Relaxed structures: CV2

A uniaxial stress strained CV2 along [11-20]. Positive strain is tensile. The atoms and the rest of the lattice relaxed, so that the only stress is the imposed one.

CV2 (P-3m1), relaxed in rVV10 (VASP):
{"group": "P-3m1", "cell": {"a": 2.901, "c": 4.54}, "sites": [["C", "1a", 0, 0, 0], ["V", "2d", "1/3", "2/3", 0.2552]]}

CV2 (P-3m1), relaxed in MS-B86bl (VASP):
{"group": "P-3m1", "cell": {"a": 2.88, "c": 4.506}, "sites": [["C", "1a", 0, 0, 0], ["V", "2d", "1/3", "2/3", 0.2567]]}

CV2 (P-3m1), -2.4% uniaxial strain along [11-20], relaxed in r2SCAN (our DFT code):
{"group": "C2/m", "cell": {"a": 5.024, "b": 2.808, "c": 4.519, "beta": 90.97}, "sites": [["C", "2a", 0, 0, 0], ["V", "4i", 0.1634, 0.5, 0.7449]]}

CV2 (P-3m1), -2.4% uniaxial strain along [11-20], relaxed in PBEsol (our DFT code):
{"group": "C2/m", "cell": {"a": 4.993, "b": 2.791, "c": 4.495, "beta": 91.15}, "sites": [["C", "2a", 0, 0, 0], ["V", "4i", 0.1633, 0.5, 0.7453]]}

CV2 (P-3m1), -2.4% uniaxial strain along [11-20], relaxed in rVV10 (VASP):
{"group": "C2/m", "cell": {"a": 5.064, "b": 2.832, "c": 4.557, "beta": 90.92}, "sites": [["C", "2a", 0, 0, 0], ["V", "4i", 0.1641, 0.5, 0.7439]]}

CV2 (P-3m1), -2.4% uniaxial strain along [11-20], relaxed in MS-B86bl (VASP):
{"group": "C2/m", "cell": {"a": 5.031, "b": 2.811, "c": 4.525, "beta": 90.68}, "sites": [["C", "2a", 0, 0, 0], ["V", "4i", 0.1659, 0.5, 0.7429]]}

CV2 (P-3m1), -2.4% uniaxial strain along [11-20], relaxed in HSE06 (our DFT code):
{"group": "C2/m", "cell": {"a": 4.999, "b": 2.785, "c": 4.476, "beta": 91.58}, "sites": [["C", "2a", 0, 0, 0], ["V", "4i", 0.1599, 0.5, 0.7441]]}

CV2 (P-3m1), -2.4% uniaxial strain along [11-20], relaxed in HISS (our DFT code):
{"group": "C2/m", "cell": {"a": 4.991, "b": 2.773, "c": 4.433, "beta": 92.16}, "sites": [["C", "2a", 0, 0, 0], ["V", "4i", 0.1562, 0.5, 0.7417]]}

CV2 (P-3m1), -2.4% uniaxial strain along [11-20], relaxed in LDA (CP2K):
{"group": "C2/m", "cell": {"a": 4.964, "b": 2.772, "c": 4.457, "beta": 91.43}, "sites": [["C", "2a", 0, 0, 0], ["V", "4i", 0.162, 0.5, 0.7447]]}

CV2 (P-3m1), -1.2% uniaxial strain along [11-20], relaxed in r2SCAN (our DFT code):
{"group": "C2/m", "cell": {"a": 5.003, "b": 2.842, "c": 4.51, "beta": 90.48}, "sites": [["C", "2a", 0, 0, 0], ["V", "4i", 0.165, 0.5, 0.7453]]}

CV2 (P-3m1), -1.2% uniaxial strain along [11-20], relaxed in PBEsol (our DFT code):
{"group": "C2/m", "cell": {"a": 4.973, "b": 2.825, "c": 4.487, "beta": 90.61}, "sites": [["C", "2a", 0, 0, 0], ["V", "4i", 0.1648, 0.5, 0.7458]]}

CV2 (P-3m1), -1.2% uniaxial strain along [11-20], relaxed in rVV10 (VASP):
{"group": "C2/m", "cell": {"a": 5.044, "b": 2.866, "c": 4.548, "beta": 90.44}, "sites": [["C", "2a", 0, 0, 0], ["V", "4i", 0.1655, 0.5, 0.7444]]}

CV2 (P-3m1), -1.2% uniaxial strain along [11-20], relaxed in MS-B86bl (VASP):
{"group": "C2/m", "cell": {"a": 5.01, "b": 2.845, "c": 4.515, "beta": 90.34}, "sites": [["C", "2a", 0, 0, 0], ["V", "4i", 0.1663, 0.5, 0.7431]]}

CV2 (P-3m1), -1.2% uniaxial strain along [11-20], relaxed in HSE06 (our DFT code):
{"group": "C2/m", "cell": {"a": 4.98, "b": 2.819, "c": 4.467, "beta": 91.2}, "sites": [["C", "2a", 0, 0, 0], ["V", "4i", 0.161, 0.5, 0.7445]]}

CV2 (P-3m1), -1.2% uniaxial strain along [11-20], relaxed in HISS (our DFT code):
{"group": "C2/m", "cell": {"a": 4.973, "b": 2.807, "c": 4.425, "beta": 91.88}, "sites": [["C", "2a", 0, 0, 0], ["V", "4i", 0.157, 0.5, 0.7419]]}

CV2 (P-3m1), -1.2% uniaxial strain along [11-20], relaxed in LDA (CP2K):
{"group": "C2/m", "cell": {"a": 4.944, "b": 2.806, "c": 4.449, "beta": 90.9}, "sites": [["C", "2a", 0, 0, 0], ["V", "4i", 0.1635, 0.5, 0.7451]]}

CV2 (P-3m1), +1.2% uniaxial strain along [11-20], relaxed in r2SCAN (our DFT code):
{"group": "C2/m", "cell": {"a": 4.941, "b": 2.911, "c": 4.484, "beta": 94.9}, "sites": [["C", "2a", 0, 0, 0], ["V", "4i", 0.1896, 0.5, 0.2556]]}

CV2 (P-3m1), +1.2% uniaxial strain along [11-20], relaxed in PBEsol (our DFT code) (doubtful: the cells may differ in a second way, such as a distortion that only some of them made, so their differences needn't come from the stated change):
{"group": "C2/m", "cell": {"a": 4.909, "b": 2.894, "c": 4.465, "beta": 95.88}, "sites": [["C", "2a", 0, 0, 0], ["V", "4i", 0.1926, 0.5, 0.2545]]}

CV2 (P-3m1), +1.2% uniaxial strain along [11-20], relaxed in rVV10 (VASP):
{"group": "C2/m", "cell": {"a": 4.983, "b": 2.936, "c": 4.524, "beta": 94.57}, "sites": [["C", "2a", 0, 0, 0], ["V", "4i", 0.1876, 0.5, 0.2561]]}

CV2 (P-3m1), +1.2% uniaxial strain along [11-20], relaxed in MS-B86bl (VASP):
{"group": "C2/m", "cell": {"a": 4.965, "b": 2.915, "c": 4.496, "beta": 93.39}, "sites": [["C", "2a", 0, 0, 0], ["V", "4i", 0.1821, 0.5, 0.256]]}

CV2 (P-3m1), +1.2% uniaxial strain along [11-20], relaxed in HSE06 (our DFT code) (doubtful: the cells may differ in a second way, such as a distortion that only some of them made, so their differences needn't come from the stated change):
{"group": "C2/m", "cell": {"a": 4.899, "b": 2.888, "c": 4.442, "beta": 96.01}, "sites": [["C", "2a", 0, 0, 0], ["V", "4i", 0.1949, 0.5, 0.257]]}

CV2 (P-3m1), +1.2% uniaxial strain along [11-20], relaxed in HISS (our DFT code) (doubtful: the cells may differ in a second way, such as a distortion that only some of them made, so their differences needn't come from the stated change):
{"group": "C2/m", "cell": {"a": 4.879, "b": 2.876, "c": 4.407, "beta": 95.94}, "sites": [["C", "2a", 0, 0, 0], ["V", "4i", 0.1947, 0.5, 0.2587]]}

CV2 (P-3m1), +1.2% uniaxial strain along [11-20], relaxed in LDA (CP2K) (doubtful: the cells may differ in a second way, such as a distortion that only some of them made, so their differences needn't come from the stated change):
{"group": "C2/m", "cell": {"a": 4.878, "b": 2.874, "c": 4.427, "beta": 96.44}, "sites": [["C", "2a", 0, 0, 0], ["V", "4i", 0.195, 0.5, 0.2554]]}

CV2 (P-3m1), +2.4% uniaxial strain along [11-20], relaxed in r2SCAN (our DFT code):
{"group": "C2/m", "cell": {"a": 4.923, "b": 2.946, "c": 4.476, "beta": 95.95}, "sites": [["C", "2a", 0, 0, 0], ["V", "4i", 0.1935, 0.5, 0.2556]]}

CV2 (P-3m1), +2.4% uniaxial strain along [11-20], relaxed in PBEsol (our DFT code) (doubtful: the cells may differ in a second way, such as a distortion that only some of them made, so their differences needn't come from the stated change):
{"group": "C2/m", "cell": {"a": 4.895, "b": 2.928, "c": 4.456, "beta": 96.57}, "sites": [["C", "2a", 0, 0, 0], ["V", "4i", 0.1948, 0.5, 0.2544]]}

CV2 (P-3m1), +2.4% uniaxial strain along [11-20], relaxed in rVV10 (VASP):
{"group": "C2/m", "cell": {"a": 4.965, "b": 2.971, "c": 4.516, "beta": 95.93}, "sites": [["C", "2a", 0, 0, 0], ["V", "4i", 0.1929, 0.5, 0.256]]}

CV2 (P-3m1), +2.4% uniaxial strain along [11-20], relaxed in MS-B86bl (VASP):
{"group": "C2/m", "cell": {"a": 4.941, "b": 2.949, "c": 4.476, "beta": 94.19}, "sites": [["C", "2a", 0, 0, 0], ["V", "4i", 0.1843, 0.5, 0.2572]]}

CV2 (P-3m1), +2.4% uniaxial strain along [11-20], relaxed in HSE06 (our DFT code) (doubtful: the cells may differ in a second way, such as a distortion that only some of them made, so their differences needn't come from the stated change):
{"group": "C2/m", "cell": {"a": 4.883, "b": 2.922, "c": 4.431, "beta": 96.46}, "sites": [["C", "2a", 0, 0, 0], ["V", "4i", 0.1961, 0.5, 0.2571]]}

CV2 (P-3m1), +2.4% uniaxial strain along [11-20], relaxed in HISS (our DFT code) (doubtful: the cells may differ in a second way, such as a distortion that only some of them made, so their differences needn't come from the stated change):
{"group": "C2/m", "cell": {"a": 4.864, "b": 2.91, "c": 4.398, "beta": 96.2}, "sites": [["C", "2a", 0, 0, 0], ["V", "4i", 0.1952, 0.5, 0.2587]]}

CV2 (P-3m1), +2.4% uniaxial strain along [11-20], relaxed in LDA (CP2K) (doubtful: the cells may differ in a second way, such as a distortion that only some of them made, so their differences needn't come from the stated change):
{"group": "C2/m", "cell": {"a": 4.864, "b": 2.908, "c": 4.418, "beta": 96.99}, "sites": [["C", "2a", 0, 0, 0], ["V", "4i", 0.1965, 0.5, 0.2553]]}

CV2 (P-3m1), +2.4% uniaxial strain along [11-20], other dimensions held, relaxed in r2SCAN (our DFT code):
{"group": "C2/m", "cell": {"a": 4.983, "b": 2.946, "c": 4.502, "beta": 90.0}, "sites": [["C", "2a", 0, 0, 0], ["V", "4i", 0.1665, 0.5, 0.7472]]}

CV2 (P-3m1), +2.4% uniaxial strain along [11-20], other dimensions held, relaxed in PBEsol (our DFT code):
{"group": "C2/m", "cell": {"a": 4.952, "b": 2.928, "c": 4.479, "beta": 90.0}, "sites": [["C", "2a", 0, 0, 0], ["V", "4i", 0.1663, 0.5, 0.7479]]}

CV2 (P-3m1), +2.4% uniaxial strain along [11-20], other dimensions held, relaxed in rVV10 (VASP):
{"group": "C2/m", "cell": {"a": 5.025, "b": 2.971, "c": 4.539, "beta": 90.0}, "sites": [["C", "2a", 0, 0, 0], ["V", "4i", 0.1664, 0.5, 0.7464]]}

CV2 (P-3m1), +2.4% uniaxial strain along [11-20], other dimensions held, relaxed in MS-B86bl (VASP):
{"group": "C2/m", "cell": {"a": 4.988, "b": 2.949, "c": 4.505, "beta": 90.0}, "sites": [["C", "2a", 0, 0, 0], ["V", "4i", 0.1653, 0.5, 0.7451]]}

CV2 (P-3m1), +2.4% uniaxial strain along [11-20], other dimensions held, relaxed in HSE06 (our DFT code):
{"group": "C2/m", "cell": {"a": 4.942, "b": 2.922, "c": 4.462, "beta": 90.0}, "sites": [["C", "2a", 0, 0, 0], ["V", "4i", 0.1669, 0.5, 0.746]]}

CV2 (P-3m1), +2.4% uniaxial strain along [11-20], other dimensions held, relaxed in HISS (our DFT code):
{"group": "C2/m", "cell": {"a": 4.922, "b": 2.91, "c": 4.419, "beta": 90.0}, "sites": [["C", "2a", 0, 0, 0], ["V", "4i", 0.1685, 0.5, 0.7425]]}

CV2 (P-3m1), +2.4% uniaxial strain along [11-20], other dimensions held, relaxed in LDA (CP2K):
{"group": "C2/m", "cell": {"a": 4.919, "b": 2.908, "c": 4.443, "beta": 90.0}, "sites": [["C", "2a", 0, 0, 0], ["V", "4i", 0.1664, 0.5, 0.7473]]}
